Relaxed structures: MoTe2

The amount of Sb in MoTe2 was varied, by putting it in place of one Te atom (site 2 of 4) in cells of 24 and 12 atoms. In each cell the atoms and the lattice relaxed.

Sb substituting for Te (site 2 of 4) in MoTe2 (P21/m), 6.25% Sb, relaxed in PBE+D3(BJ) (VASP):
24
Lattice="0 -6.9298 0 6.3315 -3.4649 -0.0153 -0.5843 3.4649 13.151" pbc="T T T"
Mo 1.136 -6.064 0.082
Mo 1.136 -2.599 0.082
Te 3.631 -6.064 1.369
Te 3.632 -2.599 1.369
Te 0.472 -4.332 2.044
Te 0.472 -0.866 2.044
Te 3.362 -4.33 4.533
Te 3.362 -0.868 4.533
Te 0.151 -2.599 5.185
Te 0.149 0.866 5.196
Mo 4.019 -6.064 6.497
Mo 4.018 -2.599 6.501
Mo 1.727 -4.325 6.693
Mo 1.727 -0.872 6.693
Te 5.596 -7.786 8
Te 5.596 -4.341 8
Te 2.393 -6.064 8.653
Te 2.389 -2.599 8.658
Sb 5.278 -6.064 10.985
Te 5.274 -2.599 11.049
Te 2.121 -4.329 11.73
Te 2.121 -0.869 11.73
Mo 4.603 -4.338 13.001
Mo 4.603 -0.859 13.001

Sb substituting for Te (site 2 of 4) in MoTe2 (P21/m), 12.5% Sb, relaxed in PBE+D3(BJ) (VASP):
12
Lattice="0 -3.4551 0 -6.3322 0 0.0001 0.5558 0 -13.0859" pbc="T T T"
Mo -4.64 -2.591 -13.009
Te -2.14 -2.591 -11.728
Te -5.31 -0.864 -11.049
Te -2.4 -0.864 -8.565
Te -5.611 -2.591 -7.91
Mo -1.748 -2.591 -6.599
Mo -4.039 -0.864 -6.402
Te -0.172 -0.864 -5.08
Te -3.369 -2.591 -4.441
Sb -0.459 -2.591 -2.161
Te -3.623 -0.864 -1.414
Mo -1.146 -0.864 -0.156
